Y2SiWO8 (I-4)

This crystal was modelled from Gd2SiMoO8 (I-4; itself made from Gd2GeMoO8 by substitution) by replacing Mo by W, then replacing Gd by Y.

PBEsol: plane-wave DFT (VASP), gave the structure
MACE-MPA-0: machine-learned potential, relaxed for itself
SCAN: meta-GGA DFT (VASP), at the PBEsol geometry

Computing times, on virtual CPUs of a shared server
Method | k-points | One run
PBEsol (VASP) | 5×5×5 | 53 s on 4 CPUs
SCAN (VASP) | 5×5×5 | 6.2 min on 1 CPU
MACE-MPA-0 | n/a | under 1 s on 1 CPU
One run is the wall time to compute the 12-atom cell from scratch, at fixed geometry with those k-points, plus any analysis of its bands, orbitals and charges, which differs between methods.

A machine-learned potential finds that this structure, once disturbed, distorts and gains at least 19 meV per atom. Spin-orbit coupling is left out of the properties listed below, though the crystal holds W.

The crystal is tetragonal (I-4). Its primitive cell in extended XYZ format, in Å:
12
Lattice="-5.0287 0 0 0 -5.0287 0 2.5143 2.5143 5.4433" pbc="T T T"
O -0.827 1.387 3.639
O 0.827 -1.387 3.639
O -3.67 -0.781 0.897
O -1.358 -4.247 0.897
O -1.733 -1.156 4.546
O 1.733 1.156 4.546
O -1.127 -1.687 1.804
O -3.901 -3.342 1.804
Si 0 -2.514 2.722
W 0 0 0
Y -2.514 0 2.722
Y -2.514 -2.514 0

Y has 8 O at 2.27 to 2.42 Å; Si has 4 O at 1.67 Å; W has 4 O at 1.81 Å.

Band gap (eV): PBEsol gives 2.89, SCAN gives 3.22
Formation energy (eV/atom): PBEsol gives −3.080
Volume per atom (Å³): PBEsol gives 11.47, MACE-MPA-0 gives 12.09
Harmonic-mean electron mass (m_e): SCAN gives 2.165

In PBEsol the gap is indirect; the valence edge is mainly O p; the conduction edge is mainly W d and O p.

At 0 K, MACE-MPA-0 finds it unstable, with imaginary vibration at the zone centre (down to 32i cm⁻¹).